Relaxed structures: CoNiAl2

Hydrostatic pressure was applied to CoNiAl2. The atoms and the lattice relaxed at each pressure.

CoNiAl2 (P4/mmm), at 4 GPa, relaxed in LDA (our DFT code):
{"group": "P4/mmm", "cell": {"a": 2.78, "c": 5.656}, "sites": [["Al", "2h", 0.5, 0.5, 0.2466], ["Co", "1a", 0, 0, 0], ["Ni", "1b", 0, 0, 0.5]]}

CoNiAl2 (P4/mmm), at 4 GPa, relaxed in r2SCAN (our DFT code):
{"group": "P4/mmm", "cell": {"a": 2.808, "c": 5.719}, "sites": [["Al", "2h", 0.5, 0.5, 0.247], ["Co", "1a", 0, 0, 0], ["Ni", "1b", 0, 0, 0.5]]}

CoNiAl2 (P4/mmm), at 8 GPa, relaxed in LDA (our DFT code):
{"group": "P4/mmm", "cell": {"a": 2.764, "c": 5.623}, "sites": [["Al", "2h", 0.5, 0.5, 0.2467], ["Co", "1a", 0, 0, 0], ["Ni", "1b", 0, 0, 0.5]]}

CoNiAl2 (P4/mmm), at 8 GPa, relaxed in r2SCAN (our DFT code):
{"group": "P4/mmm", "cell": {"a": 2.791, "c": 5.68}, "sites": [["Al", "2h", 0.5, 0.5, 0.2472], ["Co", "1a", 0, 0, 0], ["Ni", "1b", 0, 0, 0.5]]}

CoNiAl2 (P4/mmm), at 12 GPa, relaxed in LDA (our DFT code):
{"group": "P4/mmm", "cell": {"a": 2.75, "c": 5.585}, "sites": [["Al", "2h", 0.5, 0.5, 0.2468], ["Co", "1a", 0, 0, 0], ["Ni", "1b", 0, 0, 0.5]]}

CoNiAl2 (P4/mmm), at 12 GPa, relaxed in r2SCAN (our DFT code):
{"group": "P4/mmm", "cell": {"a": 2.775, "c": 5.645}, "sites": [["Al", "2h", 0.5, 0.5, 0.2472], ["Co", "1a", 0, 0, 0], ["Ni", "1b", 0, 0, 0.5]]}

CoNiAl2 (P4/mmm), at 16 GPa, relaxed in LDA (our DFT code):
{"group": "P4/mmm", "cell": {"a": 2.735, "c": 5.557}, "sites": [["Al", "2h", 0.5, 0.5, 0.2469], ["Co", "1a", 0, 0, 0], ["Ni", "1b", 0, 0, 0.5]]}

CoNiAl2 (P4/mmm), at 16 GPa, relaxed in PBEsol (VASP):
{"group": "P4/mmm", "cell": {"a": 2.758, "c": 5.61}, "sites": [["Al", "2h", 0.5, 0.5, 0.2469], ["Co", "1a", 0, 0, 0], ["Ni", "1b", 0, 0, 0.5]]}

CoNiAl2 (P4/mmm), at 16 GPa, relaxed in r2SCAN (our DFT code):
{"group": "P4/mmm", "cell": {"a": 2.76, "c": 5.612}, "sites": [["Al", "2h", 0.5, 0.5, 0.2473], ["Co", "1a", 0, 0, 0], ["Ni", "1b", 0, 0, 0.5]]}
